Trigonal Ba5CoCr4O14 from first principles

The starting structure is that of Ba5Cr5O14 (C2/m), with the Cr on one of its sites replaced by Co.

Method
VASP relaxed the atoms and the lattice in PBE+U, with PBE PAW potentials (O, Cr_pv, Co, Ba_sv_GW), a 520 eV cutoff, Gaussian smearing of 0.05 eV, U = 3.7 eV on Cr d, U = 3.32 eV on Co d and 5×5×2 k-points along the computed cell's own vectors. r2SCAN was run once at that geometry, with no U, from the same starting spins. Its potential for Cr has the 3p shell in the core. The spins are collinear and spin–orbit coupling is left out, so no moment has an orbital part. An atom's moment is the part within a sphere round it, so the atoms' moments needn't add up to the cell's. In a test, such moments on V to Ni lay typically 0.2 to 0.4 μB from measured ordered moments. In a test, a search of spin orders like the one below ended with antiparallel spins for three in four known antiferromagnets, and with parallel ones for seven in eight ferromagnets.

Computing times, on virtual CPUs of a shared Intel Xeon server
Method | k-points | Work | Runs | Total CPU time
PBE+U (VASP) | 5×5×2 | 1 cell of 24 atoms, relaxed | 14 | 13 h
r2SCAN (VASP) | 5×5×2 | 1 cell of 24 atoms, fixed geometry | 1 | 81 min
A total includes any relaxation, mostly from another method's geometry, and further runs for band edges, spin states, other properties or references, whose cells and meshes can differ.

In a metal, r2SCAN tends to overstate moments. The PBE+U formation energy is against the pure elements, each relaxed by the same method but with no U on Cr or Co. It includes the fitted corrections of Wang et al. (2021) that the Materials Project uses: −0.687 eV for each O, −1.999 eV for each Cr and −1.638 eV for each Co. In a test on known compounds, such values lay typically 0.05 eV per atom from measured enthalpies, and over 0.18 in one case of ten. It doesn't show whether the crystal is stable against other compounds.

Results
Net spin moment of the 24-atom cell: PBE+U gives 9.00 μB, r2SCAN gives 9.01 μB
Formation energy: PBE+U gives −2.548 eV/atom
Volume: PBE+U gives 14.55 Å³ per atom

In PBE+U the state given has parallel spins, and no gap or one of under 0.1 eV. Its spins started with sizes of 4 μB on Cr and 0.6 μB on Co. The crystal was first relaxed from a start with parallel spins, and two other patterns of signs were then tried at that geometry. The first state is the one given. The nearest other had antiparallel spins that cancel, and lay within 1 meV per atom of Cr of it, above or below. So small a difference leaves the true order open. The same was done from high starting moments on Co, which ended 22 meV per atom higher, with up to 2.7 μB on Co. The relaxation kept the symmetry of the atoms and their starting spins. Any distortions of under 0.02 Å were then averaged out. The crystal started in the space group C2/m and ended in P-3m1.

Structure
The crystal is trigonal (P-3m1). Its 24-atom cell in extended XYZ format, in Å:
24
Lattice="5.0024 -2.8881 0.0108 5.0024 2.8881 0.0108 -0.0261 0 12.0846" pbc="T T T"
O 3.335 0 0.127
O 6.644 0 11.98
O 1.637 0 9.815
O 4.152 1.452 9.821
O 4.152 -1.452 9.821
O 8.341 0 2.291
O 5.827 -1.452 2.286
O 5.827 1.452 2.286
O 1.483 0 4.814
O 4.246 1.595 4.82
O 4.246 -1.595 4.82
O 8.496 0 7.292
O 5.733 -1.595 7.286
O 5.733 1.595 7.286
Cr 3.312 0 10.5
Cr 6.666 0 1.606
Cr -0.018 0 8.558
Cr -0.008 0 3.526
Co -0.013 0 6.042
Ba 0 0 0
Ba 3.329 0 2.836
Ba 6.65 0 9.27
Ba 3.32 0 6.911
Ba 6.659 0 5.195

Spin moments in μB, in the same order of atoms:
PBE+U: −0.06 −0.06 −0.02 −0.02 −0.02 −0.02 −0.02 −0.02 −0.05 −0.05 −0.05 −0.05 −0.05 −0.05 1.84 1.84 2.85 2.85 −0.11 0.00 0.00 0.00 0.00 0.00
r2SCAN: −0.02 −0.02 0.02 0.02 0.02 0.02 0.02 0.02 −0.02 −0.02 −0.02 −0.02 −0.02 −0.02 1.65 1.65 2.72 2.72 −0.04 0.00 0.00 0.00 0.00 0.00